Relaxed structures: Rh2CuSn

In Rh2CuSn, one Rh atom in 16 was replaced by Ru or Pt. All runs used one cell of 32 atoms, in which the atoms and the lattice relaxed.

Rh2CuSn (Fm-3m), relaxed in r2SCAN+SOC:
{"group": "Fm-3m", "cell": {"a": 6.154}, "sites": [["Cu", "4a", 0, 0, 0], ["Rh", "8c", 0.25, 0.25, 0.25], ["Sn", "4b", 0, 0, 0.5]]}

Rh2CuSn (Fm-3m), relaxed in HSE06:
{"group": "Fm-3m", "cell": {"a": 6.145}, "sites": [["Cu", "4a", 0, 0, 0], ["Rh", "8c", 0.25, 0.25, 0.25], ["Sn", "4b", 0, 0, 0.5]]}

Ru substituting for Rh in Rh2CuSn (Fm-3m), 1 in 16, relaxed in r2SCAN:
{"group": "F-43m", "cell": {"a": 12.309}, "sites": [["Cu", "16e", 0.1248, 0.1248, 0.1248], ["Cu", "16e", 0.125, 0.125, 0.625], ["Rh", "4b", 0, 0, 0.5], ["Rh", "4c", 0.25, 0.25, 0.25], ["Rh", "4d", 0.25, 0.25, 0.75], ["Rh", "24f", 0, 0, 0.2503], ["Rh", "24g", 0.0003, 0.25, 0.25], ["Ru", "4a", 0, 0, 0], ["Sn", "16e", 0.1249, 0.1249, 0.8751], ["Sn", "16e", 0.1249, 0.1249, 0.3751]]}

Ru substituting for Rh in Rh2CuSn (Fm-3m), 1 in 16, relaxed in PBEsol:
{"group": "F-43m", "cell": {"a": 12.257}, "sites": [["Cu", "16e", 0.1248, 0.1248, 0.1248], ["Cu", "16e", 0.125, 0.125, 0.625], ["Rh", "4b", 0, 0, 0.5], ["Rh", "4c", 0.25, 0.25, 0.25], ["Rh", "4d", 0.25, 0.25, 0.75], ["Rh", "24f", 0, 0, 0.2502], ["Rh", "24g", 0.0003, 0.25, 0.25], ["Ru", "4a", 0, 0, 0], ["Sn", "16e", 0.1249, 0.1249, 0.3751], ["Sn", "16e", 0.1249, 0.1249, 0.8751]]}

Ru substituting for Rh in Rh2CuSn (Fm-3m), 1 in 16, relaxed in r2SCAN+SOC:
{"group": "F-43m", "cell": {"a": 12.309}, "sites": [["Cu", "16e", 0.1248, 0.1248, 0.1248], ["Cu", "16e", 0.125, 0.125, 0.625], ["Rh", "4b", 0, 0, 0.5], ["Rh", "4c", 0.25, 0.25, 0.25], ["Rh", "4d", 0.25, 0.25, 0.75], ["Rh", "24f", 0, 0, 0.2503], ["Rh", "24g", 0.0003, 0.25, 0.25], ["Ru", "4a", 0, 0, 0], ["Sn", "16e", 0.1249, 0.1249, 0.8751], ["Sn", "16e", 0.1249, 0.1249, 0.3751]]}

Ru substituting for Rh in Rh2CuSn (Fm-3m), 1 in 16, relaxed in HSE06:
{"group": "F-43m", "cell": {"a": 12.289}, "sites": [["Cu", "16e", 0.1248, 0.1248, 0.1248], ["Cu", "16e", 0.1251, 0.1251, 0.6251], ["Rh", "4b", 0, 0, 0.5], ["Rh", "4c", 0.25, 0.25, 0.25], ["Rh", "4d", 0.25, 0.25, 0.75], ["Rh", "24f", 0, 0, 0.2503], ["Rh", "24g", 0.0002, 0.25, 0.25], ["Ru", "4a", 0, 0, 0], ["Sn", "16e", 0.1247, 0.1247, 0.8753], ["Sn", "16e", 0.1249, 0.1249, 0.3751]]}

Pt substituting for Rh in Rh2CuSn (Fm-3m), 1 in 16, relaxed in r2SCAN:
{"group": "F-43m", "cell": {"a": 12.324}, "sites": [["Cu", "16e", 0.1247, 0.1247, 0.6247], ["Cu", "16e", 0.1255, 0.1255, 0.1255], ["Pt", "4a", 0, 0, 0], ["Rh", "4b", 0, 0, 0.5], ["Rh", "4c", 0.25, 0.25, 0.25], ["Rh", "4d", 0.25, 0.25, 0.75], ["Rh", "24f", 0, 0, 0.2491], ["Rh", "24g", 0.0002, 0.25, 0.25], ["Sn", "16e", 0.1249, 0.1249, 0.3751], ["Sn", "16e", 0.1266, 0.1266, 0.8734]]}

Pt substituting for Rh in Rh2CuSn (Fm-3m), 1 in 16, relaxed in PBEsol:
{"group": "F-43m", "cell": {"a": 12.272}, "sites": [["Cu", "16e", 0.1247, 0.1247, 0.6247], ["Cu", "16e", 0.1254, 0.1254, 0.1254], ["Pt", "4a", 0, 0, 0], ["Rh", "4b", 0, 0, 0.5], ["Rh", "4c", 0.25, 0.25, 0.25], ["Rh", "4d", 0.25, 0.25, 0.75], ["Rh", "24f", 0, 0, 0.249], ["Rh", "24g", 0.0003, 0.25, 0.25], ["Sn", "16e", 0.1249, 0.1249, 0.3751], ["Sn", "16e", 0.1266, 0.1266, 0.8734]]}

Pt substituting for Rh in Rh2CuSn (Fm-3m), 1 in 16, relaxed in r2SCAN+SOC:
{"group": "F-43m", "cell": {"a": 12.324}, "sites": [["Cu", "16e", 0.1246, 0.1246, 0.6247], ["Cu", "16e", 0.1254, 0.1254, 0.1254], ["Pt", "4a", 0, 0, 0], ["Rh", "4b", 0, 0, 0.5], ["Rh", "4c", 0.25, 0.25, 0.25], ["Rh", "4d", 0.25, 0.25, 0.75], ["Rh", "24f", 0, 0, 0.249], ["Rh", "24g", 0.0003, 0.25, 0.25], ["Sn", "16e", 0.1249, 0.1249, 0.3751], ["Sn", "16e", 0.1267, 0.1267, 0.8733]]}

Pt substituting for Rh in Rh2CuSn (Fm-3m), 1 in 16, relaxed in HSE06:
{"group": "F-43m", "cell": {"a": 12.306}, "sites": [["Cu", "16e", 0.1246, 0.1246, 0.6246], ["Cu", "16e", 0.1255, 0.1255, 0.1255], ["Pt", "4a", 0, 0, 0], ["Rh", "4b", 0, 0, 0.5], ["Rh", "4c", 0.25, 0.25, 0.25], ["Rh", "4d", 0.25, 0.25, 0.75], ["Rh", "24f", 0, 0, 0.2489], ["Rh", "24g", 0.0002, 0.25, 0.25], ["Sn", "16e", 0.1249, 0.1249, 0.3751], ["Sn", "16e", 0.1268, 0.1268, 0.8732]]}
